Relaxed structures from a DFT study of interstitial As in MgAl2O4 (Fd-3m)

They can include metastable forms and reference structures, such as a clean host or a free molecule. Learned potentials proposed many of the starting structures, and made any amorphous part.

A periodic cell (Al24AsMg12O48, charge +5), relaxed in HSE06:
85
Lattice="-8.0847 -4.0424 4.0424 -4.0424 4.0424 8.0847 -4.0424 8.0847 -4.0424" pbc="T T T"
Al -3.989 6.019 -1.969
Al -6.054 8.079 -1.984
O -5.889 6.201 -1.887
O -10.223 3.969 -0.17
O -4.075 6.256 -0.13
O -5.856 8.027 -0.13
Al -2.03 2.025 -0.007
Al -6 6.096 0.007
O -3.888 1.841 0.078
Al -7.939 4.087 0.064
O -6.107 4.178 0.095
O -7.941 5.958 0.11
Mg -7.078 1.035 1.002
Mg -7.062 9.126 0.973
Mg -10.971 5.35 1.136
O -12.186 3.941 1.802
O -3.879 0.067 1.858
O -10.169 1.912 1.907
O -2.108 1.869 1.869
O -7.949 4.192 1.92
O -6.126 5.958 1.912
Al -4.028 1.999 1.982
Al -6.038 4.056 2.001
Al -8.025 6.154 2.014
O -8.179 -0.174 2.103
O -5.94 2.155 2.11
O -4.126 3.934 2.1
O -8.149 8.051 2.104
O -9.896 6.29 2.195
Mg -4.991 -1.004 3.027
Mg -9.082 3.058 3.036
Mg -5.007 7.048 3.049
O -8.198 -2.105 3.882
O -9.969 -0.175 3.88
O -4.147 2.128 3.884
Al -4.054 3.995 3.926
O -8.21 6.31 3.881
O -9.985 8.054 3.94
Al -8.077 0.005 4.015
Al -6.079 1.932 3.973
Al -8.094 8.161 3.995
Al -8.249 11.79 3.979
O -6.187 0.047 4.106
O -7.99 1.874 4.105
O -5.933 3.929 4.057
Al -12.075 4.073 4.149
Al -10.081 6.156 4.06
O -6.135 8.204 4.136
O -7.917 10.063 4.137
O -10.186 4.207 4.159
O -11.987 5.973 4.175
Mg -7.226 5.208 4.889
Mg -11.078 1.004 4.993
Mg -11.055 9.196 5.023
O -7.987 0.046 5.908
O -6.214 1.865 5.878
O -7.928 8.207 5.931
Al -8.115 1.93 6.015
Al -10.069 4.061 6.048
O -11.99 4.187 6.009
O -10.177 5.987 5.971
Al -6.018 0.057 6.073
O -3.915 4.049 6.135
O -5.94 6.013 6.133
Al -12.037 6.054 6.079
As -14.112 8.075 6.065
O -9.991 2.131 6.152
Mg -5.942 3.683 6.151
O -8.066 3.915 6.153
O -14.018 6.27 6.164
O -12.312 8.062 6.194
Mg -9.073 -1.061 7.052
Mg -9.026 7.083 7.076
O -8.23 2.112 7.949
Al -10.1 2.053 8.018
O -9.996 3.927 7.964
O -12.238 6.272 7.969
Al -8.124 4.008 8.082
O -6.002 4.057 8.091
Al -14.072 5.992 8.145
O -11.973 1.817 8.223
O -10.216 0.028 8.302
O -10.201 1.797 10.026
Al -12.151 2.044 10.074
Al -14.134 4.034 10.081

A periodic cell (Al24AsMg12O48, charge +4, net moment 1 μB), relaxed in HSE06:
85
Lattice="-8.0847 -4.0424 4.0424 -4.0424 4.0424 8.0847 -4.0424 8.0847 -4.0424" pbc="T T T"
Al -4.018 6.049 -1.908
Al -6.053 8.065 -1.889
O -5.93 6.156 -1.81
Al -2.023 2.044 0.033
Al -8.006 4.013 0.042
O -10.011 4.149 -0.026
O -4.091 6.167 -0.025
O -5.926 7.959 -0.011
O -3.867 1.894 0.117
Al -5.945 6.084 0.059
O -6.168 4.18 0.153
O -8.128 5.958 0.201
As -9.92 6.066 0.205
Mg -11.944 4.284 0.454
Mg -7.204 1.119 0.905
Mg -7.085 9.078 1.05
O -3.825 0.118 1.891
O -10.188 1.897 1.928
O -2.08 1.91 1.933
O -6.161 5.965 1.934
Al -10.096 0.003 2.048
Al -3.951 2.032 2.041
O -7.922 4.147 1.954
Al -6.03 4.05 2.05
O -9.952 6.182 1.987
O -4.153 3.905 2.14
Al -10.109 8.124 2.135
Mg -5.632 -0.247 2.219
O -8.075 -0.119 2.152
O -5.914 1.965 2.151
Al -7.978 6.064 2.174
O -8.201 7.989 2.227
O -12.234 3.904 2.255
Mg -9.112 3.064 3.059
Mg -5.019 7.064 3.063
O -9.958 -0.116 3.946
O -5.936 3.942 3.943
O -8.096 -1.919 3.957
Al -6.052 2.091 4.037
O -4.149 2.135 3.965
Al -4.012 4.029 4.048
O -8.232 6.164 3.991
O -10.01 7.95 3.98
Al -8.119 0.034 4.077
O -7.935 1.892 4.138
Al -12.082 4.055 4.114
Al -8.094 8.082 4.11
O -6.115 -0.059 4.154
O -10.181 4.187 4.233
O -11.981 5.966 4.227
Al -10.109 6.057 4.228
O -6.185 8.175 4.181
O -7.961 10.152 4.205
Mg -11.069 0.994 5.111
Mg -7.059 5.061 5.097
Mg -11.121 9.122 5.144
O -6.19 1.847 5.88
O -7.946 0.105 5.955
O -11.985 4.18 6.047
Al -14.111 8.061 6.021
O -7.966 8.214 5.975
Al -8.091 2.016 6.068
Al -10.083 4.056 6.131
O -3.9 4.158 6.053
O -10.214 5.961 6.089
Al -12.143 6.076 6.097
O -9.972 2.157 6.212
O -8.161 3.93 6.223
O -14.073 6.208 6.245
O -5.91 6.192 6.203
O -12.247 7.987 6.242
Mg -5.125 2.91 6.928
Mg -9.029 -1.04 7.091
Mg -9.046 7.095 7.136
O -8.136 2.13 7.978
O -12.339 6.252 7.997
Al -10.055 1.989 8.063
Al -7.972 4.031 8.083
Al -14.168 5.978 8.117
O -10.188 0.104 8.213
O -11.974 1.883 8.219
O -9.948 3.915 8.158
O -5.974 4.152 8.213
O -10.182 1.913 10.06
Al -12.142 2.02 10.072

A periodic cell (Al24AsMg12O48, charge +3), relaxed in HSE06:
85
Lattice="-8.0847 -4.0424 4.0424 -4.0424 4.0424 8.0847 -4.0424 8.0847 -4.0424" pbc="T T T"
Al -4.055 6.078 -2.03
O -5.918 6.196 -1.878
O -9.943 4.035 -0.061
Al -7.951 4.121 -0.102
O -3.999 6.231 -0.106
O -5.909 8.006 -0.078
Al -2.057 2.098 -0.003
Al -5.998 6.108 0.009
O -3.917 1.919 0.122
O -7.886 6.02 0.117
O -6.112 4.196 0.155
Mg -11.892 4.449 0.266
Mg -7.088 1.054 1.024
Mg -7.031 9.168 1.009
O -3.913 0.102 1.896
O -10.207 1.902 1.891
O -2.152 1.94 1.915
O -8.015 4.289 1.892
O -6.084 5.98 1.925
As -9.83 4.319 2.009
Al -7.898 6.256 2.022
O -8.212 -0.086 2.107
Al -2.041 0.035 2.053
Al -4.052 2.003 2.054
O -5.963 2.151 2.137
O -12.257 3.98 2.137
Al -6.027 4.042 2.073
O -9.873 6.124 2.138
O -8.181 8.065 2.121
O -4.187 3.884 2.206
Mg -5.044 -1.017 3.035
Mg -4.99 7.128 3.055
Mg -9.755 2.288 3.761
O -8.255 -1.841 3.907
O -10.024 0.045 3.925
O -8.148 6.264 3.922
O -9.972 8.034 3.887
Al -8.043 -0.01 4.043
Al -6.097 2.023 4.012
O -4.176 2.139 3.972
O -5.964 3.944 3.962
Al -8.067 8.159 4.027
O -6.161 0.095 4.142
Al -4.058 4.034 4.081
Al -12.138 4.134 4.071
O -10.15 4.224 4.15
Al -10.048 6.195 4.149
O -6.171 8.257 4.108
O -7.943 10.171 4.139
O -7.963 1.89 4.154
O -11.95 6.012 4.169
Mg -7.1 5.073 5.046
Mg -11.087 9.161 5.03
Mg -11.244 0.92 5.201
O -6.222 1.881 5.9
O -7.987 8.254 5.909
Al -6.074 0.036 6.017
O -7.959 0.095 5.951
O -9.994 2.169 6.047
O -11.973 4.214 5.954
O -10.174 6.011 5.983
Al -6.066 8.085 6.018
Al -8.077 2.013 6.063
Al -10.075 4.109 6.128
O -3.913 4.191 6.093
Al -12.094 6.117 6.068
O -8.181 3.95 6.2
O -5.991 6.225 6.169
O -13.999 6.257 6.185
O -12.2 8.042 6.155
Mg -5.168 2.942 6.934
Mg -9.069 -1.016 7.06
Mg -9.039 7.117 7.092
O -8.204 2.148 7.949
O -10.007 3.936 7.981
O -12.199 6.266 7.968
Al -10.105 2.041 8.094
Al -8.081 4.059 8.086
Al -14.082 6.068 8.059
O -10.228 0.122 8.181
O -12.014 1.897 8.198
O -6.043 4.177 8.198
Al -10.056 0.057 10.042
O -10.213 1.931 9.983
Al -12.14 2.094 10.078

A periodic cell (Al24AsMg12O48, charge +2, net moment 1 μB), relaxed in HSE06:
85
Lattice="-8.0847 -4.0424 4.0424 -4.0424 4.0424 8.0847 -4.0424 8.0847 -4.0424" pbc="T T T"
Al -4.034 6.021 -2.044
Al -5.997 8.099 -2.02
O -6.071 6.12 -1.935
Mg -8.14 6.1 -1.725
O -9.984 3.881 -0.127
O -4.159 6.134 -0.147
O -5.928 7.934 -0.129
Al -2.047 2.009 0.022
O -3.949 1.897 0.145
Al -8.06 3.972 0.057
O -6.144 4.1 0.14
O -7.916 5.868 0.138
Al -6.016 6.015 0.056
Mg -7.116 1.028 0.988
Mg -11.104 5.025 0.975
Mg -7.073 9.044 0.981
O -3.867 0.094 1.904
O -10.22 1.88 1.899
O -2.136 1.905 1.931
O -7.961 4.1 1.93
O -6.149 5.923 1.927
Al -4.025 2.077 2.043
Al -6.062 4.041 2.047
Al -8.076 6.023 2.004
O -12.232 3.881 2.103
O -9.983 6.117 2.105
O -8.177 7.928 2.103
Al -10.079 8.018 2.063
O -8.253 -0.116 2.173
O -5.965 2.146 2.185
O -4.153 3.936 2.175
As -5.753 -0.346 2.664
Mg -9.108 2.997 3.028
Mg -5.048 7.053 3.04
O -8.163 6.108 3.907
O -9.897 7.838 3.875
O -8.213 -1.892 3.952
O -10.063 -0.122 3.963
O -4.191 2.111 3.958
Al -12.117 4.006 4.036
O -5.955 3.954 3.978
Al -10.065 5.967 4.017
Al -8.027 8.016 4.011
Al -8.239 0.021 4.133
Al -6.11 2.134 4.137
Al -4.052 4.031 4.072
O -11.991 5.925 4.149
O -7.984 9.944 4.143
O -8.01 1.914 4.208
O -10.215 4.096 4.161
O -6.159 8.17 4.153
O -6.284 0.172 4.278
Mg -10.952 8.904 4.845
Mg -11.151 1.017 5.079
Mg -7.1 5.037 5.085
O -12.008 4.11 5.946
O -10.205 5.921 5.941
O -7.994 8.165 5.933
O -7.99 0.099 6.025
O -6.196 1.886 6.025
O -3.952 4.135 5.98
Al -12.109 6.017 6.041
Al -8.093 1.994 6.109
Al -10.111 4.013 6.07
O -14.014 6.14 6.144
Al -14.186 7.992 6.07
Al -6.103 8.069 6.071
O -9.985 2.092 6.211
O -8.191 3.885 6.21
O -5.995 6.16 6.206
O -12.208 8.068 6.151
Mg -9.11 -1.047 7.113
Mg -5.05 3.015 7.104
Mg -9.094 7.046 7.075
O -12.231 6.16 7.927
O -9.998 3.905 7.976
Al -10.153 1.982 8.061
O -8.198 2.104 8.131
Al -8.074 4.06 8.059
Al -14.151 6.028 8.075
O -10.237 0.083 8.217
O -12.031 1.901 8.234
O -6.172 4.151 8.206
O -10.23 1.828 10
Al -12.22 1.982 10.124

A periodic cell (Al24AsMg12O48, charge +1), relaxed in HSE06:
85
Lattice="-8.0847 -4.0424 4.0424 -4.0424 4.0424 8.0847 -4.0424 8.0847 -4.0424" pbc="T T T"
Al -4.109 6.124 -2.167
O -6.009 6.224 -1.958
O -4.317 6.34 -0.245
Al -2.009 2.005 -0.055
O -10.033 3.929 -0.146
Al -6.225 6.126 -0.057
O -5.99 8.055 -0.131
Al -8.161 4.052 -0.01
O -3.923 1.903 0.124
O -6.322 4.173 0.093
O -8.07 5.985 0.098
As -3.66 4.785 0.401
Mg -7.101 1.046 0.978
Mg -11.111 5.066 0.976
Mg -7.123 9.111 1.023
O -3.919 0.156 1.94
O -10.277 1.913 1.884
O -2.139 2.068 1.908
O -8.062 4.162 1.917
O -6.217 5.957 1.86
Al -2.03 0.051 2.022
Al -4.106 2.007 2.034
Al -6.184 4.034 2.026
Al -8.143 6.067 2.008
O -8.185 -0.107 2.074
O -6.016 2.128 2.142
O -12.264 4.006 2.111
O -10.051 6.185 2.145
O -8.239 7.972 2.106
O -4.263 3.878 2.209
Mg -5.095 -0.971 3.001
Mg -5.046 7.037 2.989
Mg -9.146 2.992 3.052
O -9.906 -0.175 3.839
O -8.171 -1.916 3.881
O -6.017 3.937 3.945
O -8.204 6.187 3.897
O -10.028 7.972 3.914
Al -8.053 -0.001 3.973
Al -6.102 2.029 4.046
O -4.206 2.134 3.95
Al -8.102 8.095 3.979
Al -4.115 4.048 4.069
Al -12.109 4.086 4.072
Al -10.063 6.057 4.079
O -6.175 8.207 4.079
O -7.994 10.028 4.07
O -6.21 0.106 4.17
O -7.99 1.903 4.173
O -10.2 4.146 4.181
O -11.928 5.91 4.249
Mg -7.109 5.092 5.033
Mg -11.126 9.086 5.051
O -8 8.215 5.82
O -3.919 4.147 5.915
O -8.106 0.104 5.98
Mg -10.145 0.391 5.994
O -6.195 1.897 5.964
O -11.997 4.147 5.98
O -10.183 5.967 5.996
Al -6.065 8.077 5.96
Al -6.101 -0.008 6.073
Al -8.032 2.121 6.102
Al -10.083 4.067 6.093
Al -12.1 6.056 6.115
O -14.035 6.185 6.124
O -5.946 6.171 6.12
O -12.266 7.972 6.147
O -8.147 3.988 6.204
O -9.877 2.234 6.291
Mg -5.085 3.074 7.04
Mg -9.076 7.151 7.104
Mg -8.963 -1.215 7.222
O -8.144 2.191 8.027
O -9.971 3.986 8.025
Al -14.172 6.067 8.036
O -12.283 6.187 7.975
O -10.2 0.109 8.055
Al -10.073 2.115 8.134
Al -8.072 4.081 8.103
O -12.004 1.905 8.181
O -6.148 4.197 8.216
O -10.21 1.894 9.973
Al -10.106 -0.009 10.077
Al -12.127 2.027 10.07

A periodic cell (Al24AsMg12O48, net moment 1 μB), relaxed in HSE06:
85
Lattice="-8.0847 -4.0424 4.0424 -4.0424 4.0424 8.0847 -4.0424 8.0847 -4.0424" pbc="T T T"
Al -4.066 6.044 -2.074
O -5.974 6.15 -1.96
O -4.15 6.142 -0.179
O -5.898 7.918 -0.173
Al -2.006 1.957 -0.134
O -9.99 3.943 -0.083
Al -6.072 6.05 -0.056
O -3.934 1.92 0.004
Al -8.085 4.048 0.015
O -6.18 4.169 0.123
O -7.99 5.946 0.137
Mg -7.05 1.033 1.045
Mg -11.175 5.061 0.964
O -2.012 1.844 1.671
Mg -6.389 8.392 1.698
Al -3.96 2.095 1.845
Al -2.008 -0.013 1.934
O -3.909 0.162 1.855
O -10.23 1.874 1.865
O -7.947 4.143 1.95
O -6.207 6.078 1.918
Al -6.041 4.067 2.019
O -4.201 4.097 2.017
O -8.222 -0.102 2.094
O -12.229 3.888 2.068
Al -8.166 6.009 2.055
O -5.88 2.144 2.156
O -10.081 6.092 2.167
O -8.326 7.829 2.249
Mg -9.16 3.035 2.997
Mg -5.018 -0.906 3.098
Mg -4.951 6.946 3.14
O -3.297 2.528 3.489
O -8.226 -1.944 3.855
O -10.041 -0.142 3.854
O -5.879 3.917 3.931
Al -12.138 4.015 3.979
Al -3.928 4.155 3.983
O -8.263 6.094 3.981
O -10.087 7.91 3.98
O -6.199 8.176 4.013
Al -8.187 -0.057 4.056
O -8.083 1.895 4.142
Al -6.258 1.992 4.055
Al -10.17 6.018 4.059
Al -8.176 8.033 4.065
O -7.995 9.959 4.122
O -6.363 -0.006 4.206
O -10.275 4.105 4.171
O -12.06 5.918 4.161
As -4.077 1.424 4.631
Mg -11.077 1.049 4.97
Mg -7.087 4.994 5.041
Mg -11.18 9.103 5.025
O -3.88 4.156 5.918
O -7.98 8.165 5.911
O -8.144 0.053 5.982
O -6.364 1.829 6.043
O -12.15 4.13 5.956
O -10.264 5.911 5.969
Al -6.069 8.064 6.006
Al -6.239 -0.086 6.119
Al -8.191 1.976 6.101
O -8.248 3.912 6.138
Al -10.144 4.025 6.071
Al -12.121 6.089 6.086
O -5.939 6.165 6.069
Al -14.105 8.123 6.084
O -10.058 2.149 6.201
O -13.957 6.203 6.229
O -12.2 7.989 6.222
Mg -5.043 2.955 6.957
Mg -9.141 7.091 7.033
Mg -9.307 -1.117 7.14
O -8.211 2.19 7.991
O -10.01 3.968 7.972
Al -8.074 4.049 8.028
O -12.215 6.189 8.023
O -6.186 4.096 8.062
Al -14.15 6.091 8.083
Al -10.044 2.09 8.169
O -10.05 0.281 8.277
O -11.927 1.925 8.25
Al -12.076 2.031 10.115
O -10.184 1.985 10.076

A periodic cell (Al24AsMg12O48, charge -1), relaxed in HSE06:
85
Lattice="-8.0847 -4.0424 4.0424 -4.0424 4.0424 8.0847 -4.0424 8.0847 -4.0424" pbc="T T T"
Al -4.058 6.04 -2.079
O -5.962 6.142 -1.963
O -4.137 6.134 -0.184
O -5.867 7.909 -0.183
Al -2 1.929 -0.146
O -9.979 3.944 -0.072
Al -6.068 6.054 -0.054
O -3.922 1.912 0.001
Al -8.078 4.054 0.019
O -6.181 4.173 0.12
O -7.988 5.945 0.139
Mg -11.179 5.069 0.95
Mg -7.049 1.024 1.045
O -1.986 1.808 1.657
Mg -6.444 8.427 1.652
O -3.876 0.133 1.787
Al -1.988 -0.03 1.905
O -10.225 1.871 1.864
Al -3.96 2.058 1.863
O -6.214 6.084 1.912
O -7.949 4.147 1.951
Al -6.04 4.064 2.023
O -4.224 4.107 2.007
O -8.231 -0.092 2.096
O -5.897 2.146 2.143
O -12.208 3.878 2.061
Al -8.169 6.016 2.053
O -10.09 6.085 2.174
O -8.338 7.821 2.264
Mg -9.16 3.036 2.994
Mg -4.956 6.946 3.127
Mg -4.957 -0.775 3.169
O -3.279 2.566 3.449
O -8.235 -1.935 3.856
O -10.057 -0.147 3.852
O -5.899 3.936 3.929
Al -12.129 4.01 3.977
Al -3.939 4.13 4.031
O -8.268 6.09 3.987
O -10.098 7.904 3.989
O -6.196 8.172 4.022
Al -8.218 -0.06 4.076
O -8.098 1.894 4.143
Al -6.26 1.977 4.068
Al -10.172 6.018 4.062
Al -8.18 8.034 4.064
O -7.989 9.953 4.125
O -6.426 -0.03 4.238
O -10.272 4.106 4.17
O -12.059 5.916 4.165
As -4.126 1.435 4.609
Mg -11.085 1.037 4.981
Mg -7.089 4.997 5.049
Mg -11.187 9.114 5.022
O -7.983 8.16 5.911
O -8.198 0.039 5.998
O -12.13 4.128 5.959
O -3.847 4.231 5.957
O -10.26 5.913 5.972
Al -6.071 8.059 6.005
Al -6.265 -0.087 6.123
O -6.425 1.797 6.068
Al -8.22 1.959 6.105
O -8.258 3.908 6.128
Al -10.149 4.023 6.076
Al -12.116 6.089 6.09
O -5.94 6.173 6.064
Al -14.09 8.151 6.103
O -10.072 2.148 6.203
O -13.936 6.206 6.239
O -12.186 7.993 6.231
Mg -4.979 2.882 6.827
Mg -9.135 7.088 7.046
Mg -9.345 -1.132 7.159
O -8.222 2.187 7.984
O -10.009 3.973 7.965
Al -8.049 4.035 8.006
O -6.151 4.068 8.006
O -12.205 6.19 8.031
Al -14.145 6.085 8.08
Al -10.044 2.1 8.194
O -10.03 0.293 8.314
O -11.924 1.929 8.251
O -10.151 2.045 10.1
Al -12.051 2.059 10.124

A periodic cell (Al24AsMg12O48, charge -2, net moment 1 μB), relaxed in HSE06:
85
Lattice="-8.0847 -4.0424 4.0424 -4.0424 4.0424 8.0847 -4.0424 8.0847 -4.0424" pbc="T T T"
Al -4.056 6.199 -2.074
O -5.955 6.232 -1.884
O -9.954 4.018 -0.188
O -4.134 6.204 -0.105
O -5.937 7.994 -0.057
Al -8.041 4.095 -0.032
Al -6.023 6.077 0.04
Al -2.054 2.087 0.107
O -6.118 4.138 0.113
O -7.935 5.974 0.121
O -4.463 1.759 0.369
Mg -6.466 1.496 0.485
Mg -11.103 5.015 1.002
Mg -7.049 9.098 1.067
O -10.341 2.212 1.822
As -8.021 0.276 1.852
O -2.222 1.896 1.946
O -7.948 4.183 1.915
O -6.13 5.974 1.95
O -3.936 0.039 1.999
Al -8.05 6.071 2.048
Al -10.094 8.062 2.026
Al -2.076 0.012 2.078
Al -4.137 1.961 2.118
O -4.168 3.852 2.115
Al -6.052 4.07 2.092
O -9.982 6.145 2.133
O -8.22 7.977 2.101
O -12.311 4.044 2.161
O -6.017 2.19 2.275
Mg -9.04 2.963 3.003
Mg -5.116 -1.032 3.05
Mg -4.996 7.067 3.278
O -8.271 -2.011 3.866
O -8.182 6.222 3.936
O -10.001 7.973 3.912
O -4.147 2.104 3.982
O -5.916 3.949 3.998
Al -3.977 4.01 3.986
Al -8.144 8.229 3.96
O -6.323 8.368 4.005
Al -6.074 2.039 4.1
Al -12.108 4.045 4.086
O -10.173 4.147 4.147
Al -10.05 6.049 4.054
O -8.056 10.156 4.07
O -9.964 -0.114 4.205
Al -8.13 -0.004 4.172
O -6.158 0.088 4.23
O -7.937 1.932 4.236
O -11.956 5.942 4.173
Mg -6.99 5.187 5.135
Mg -11.043 9.118 5.061
Mg -11.155 1.054 5.161
O -5.402 6.382 5.174
O -8.084 8.412 5.835
O -3.867 4.141 5.886
Al -6.292 7.859 5.918
O -7.919 0.069 6.012
O -6.135 1.907 5.989
Al -10.035 3.991 6.023
O -11.981 4.142 5.979
O -10.16 5.946 6.002
Al -14.047 8.052 5.995
O -9.851 2.105 6.084
Al -8.01 2.05 6.071
Al -12.081 6.07 6.058
O -12.159 8 6.129
O -8.113 3.928 6.161
O -13.986 6.201 6.151
O -7.043 6.393 6.722
Mg -9.049 -1.097 7.048
Mg -5.108 3.17 7.025
Mg -8.858 7.088 7.02
O -11.724 1.732 7.834
O -9.937 3.81 7.866
O -12.197 6.297 7.897
Al -9.983 1.944 7.985
O -8.107 2.113 7.959
Al -8.108 4.03 8.091
Al -14.145 6.152 8.084
O -10.098 -0.007 8.174
O -6.249 4.226 8.217
O -10.098 1.822 9.919
Al -11.947 1.932 10.015

A periodic cell (Al24AsMg12O48, charge -3), relaxed in HSE06:
85
Lattice="-8.0847 -4.0424 4.0424 -4.0424 4.0424 8.0847 -4.0424 8.0847 -4.0424" pbc="T T T"
Al -4.031 6.194 -2.089
O -5.936 6.203 -1.882
Al -6.138 8.07 -1.945
O -9.928 4.053 -0.248
Al -8.025 4.095 -0.06
O -4.103 6.183 -0.116
Al -6.008 6.054 0.035
O -5.936 7.954 -0.036
O -6.106 4.141 0.095
O -7.931 5.968 0.111
Al -1.96 2.089 0.176
O -4.51 1.755 0.381
Mg -6.549 1.423 0.604
Mg -11.074 4.944 1.023
Mg -7.034 9.1 1.059
O -10.364 2.426 1.734
O -7.936 4.168 1.898
O -6.127 5.955 1.931
O -3.964 0.014 2.015
As -8.184 0.324 1.972
O -2.253 1.832 2.011
Al -8.048 6.055 2.037
Al -10.068 8.077 2.039
Al -4.14 1.958 2.128
O -4.172 3.869 2.128
Al -6.05 4.05 2.092
O -9.971 6.14 2.124
O -8.208 7.97 2.086
O -12.346 4.043 2.175
O -5.99 2.186 2.296
Mg -9 2.88 2.972
Mg -5.158 -1.049 3.067
Mg -5.014 7.06 3.223
O -8.231 -2.04 3.92
O -8.191 6.211 3.922
O -9.975 7.974 3.917
Al -8.147 8.258 3.928
O -6.324 8.392 3.919
O -4.136 2.111 3.996
O -5.931 3.904 3.986
Al -3.995 4.015 3.988
Al -10.05 6.04 4.035
O -8.069 10.159 4.046
Al -6.07 2.039 4.12
Al -12.098 4.041 4.067
O -10.16 4.133 4.14
O -11.964 5.949 4.141
Al -8.107 0.014 4.239
O -6.138 0.11 4.257
O -7.914 1.996 4.327
O -9.874 -0.188 4.554
O -5.581 6.205 4.957
Mg -11.029 9.123 5.042
Mg -7.072 5.09 5.104
Mg -11.133 1.055 5.187
Al -6.289 7.666 5.707
O -8.023 8.39 5.8
O -3.882 4.191 5.858
O -6.097 1.937 6.025
Al -10.045 4.005 6.033
O -11.982 4.152 5.959
O -10.15 5.956 5.961
Al -12.075 6.093 6.026
O -7.845 0.116 6.09
O -9.848 2.131 6.113
Al -7.987 2.068 6.121
O -13.986 6.234 6.123
O -12.153 8.015 6.1
O -8.135 3.949 6.219
O -6.958 6.41 6.806
Mg -9.071 -1.063 6.983
Mg -5.092 3.234 7.033
Mg -8.83 7.071 7.031
O -11.724 1.766 7.857
O -9.971 3.821 7.887
O -12.182 6.296 7.864
Al -9.977 1.963 7.992
O -8.108 2.139 7.989
Al -8.126 4.053 8.127
Al -14.131 6.18 8.051
O -10.101 0.018 8.153
O -6.259 4.219 8.251
Al -12.04 2.023 9.837
O -10.131 1.868 9.887
Al -10.022 0.016 10.015

A periodic cell (Al24AsMg12O48, charge +5), relaxed in DD-RSH-CAM:
85
Lattice="-8.0847 -4.0424 4.0424 -4.0424 4.0424 8.0847 -4.0424 8.0847 -4.0424" pbc="T T T"
Al -3.989 6.026 -1.977
Al -6.048 8.078 -1.992
O -5.888 6.204 -1.882
O -10.246 3.966 -0.178
O -4.079 6.263 -0.139
O -5.847 8.024 -0.138
Al -2.022 2.025 -0.011
Al -6 6.098 0.005
O -3.879 1.837 0.081
Al -7.928 4.089 0.06
O -6.107 4.181 0.095
O -7.936 5.955 0.114
Mg -7.077 1.038 1.004
Mg -7.067 9.124 0.974
Mg -10.978 5.351 1.129
O -12.194 3.935 1.774
O -3.871 0.066 1.85
O -10.17 1.91 1.904
O -2.109 1.864 1.864
O -7.94 4.189 1.91
O -6.127 5.957 1.909
Al -4.024 1.995 1.979
Al -6.034 4.059 1.993
Al -8.027 6.148 2.013
O -8.184 -0.173 2.105
O -5.936 2.163 2.114
O -4.129 3.931 2.104
O -8.155 8.041 2.11
O -9.899 6.289 2.195
Mg -4.991 -1.006 3.027
Mg -9.082 3.059 3.036
Mg -5.011 7.048 3.054
O -8.199 -2.09 3.88
O -9.967 -0.175 3.877
O -4.145 2.131 3.876
Al -4.053 3.996 3.921
O -8.212 6.301 3.879
O -9.98 8.046 3.936
Al -8.079 0.01 4.013
Al -6.077 1.932 3.971
Al -8.093 8.153 3.997
Al -8.245 11.778 3.975
O -6.19 0.056 4.106
O -7.988 1.871 4.106
O -5.922 3.924 4.066
Al -10.081 6.151 4.059
O -6.138 8.212 4.142
O -7.908 10.056 4.145
Al -12.076 4.07 4.171
O -10.194 4.205 4.171
O -11.985 5.966 4.184
Mg -7.214 5.213 4.898
Mg -11.079 1.008 4.992
Mg -11.054 9.198 5.018
O -7.988 0.055 5.904
O -6.227 1.859 5.866
O -7.923 8.215 5.93
Al -8.118 1.933 6.014
O -11.988 4.194 6.013
O -10.184 5.985 5.969
Al -6.021 0.055 6.072
Al -10.07 4.062 6.053
O -3.912 4.054 6.146
O -5.932 6.021 6.136
Al -12.041 6.058 6.083
As -14.123 8.072 6.075
O -9.988 2.135 6.157
Mg -5.938 3.67 6.153
O -8.061 3.912 6.16
O -14.019 6.276 6.164
O -12.329 8.061 6.202
Mg -9.07 -1.065 7.053
Mg -9.022 7.081 7.072
O -8.235 2.118 7.95
Al -10.099 2.056 8.019
O -9.992 3.926 7.96
O -12.247 6.279 7.966
Al -8.129 4.011 8.081
O -5.987 4.066 8.079
Al -14.077 5.996 8.146
O -11.965 1.814 8.229
O -10.223 0.023 8.318
O -10.208 1.785 10.028
Al -12.153 2.047 10.082
Al -14.133 4.042 10.086
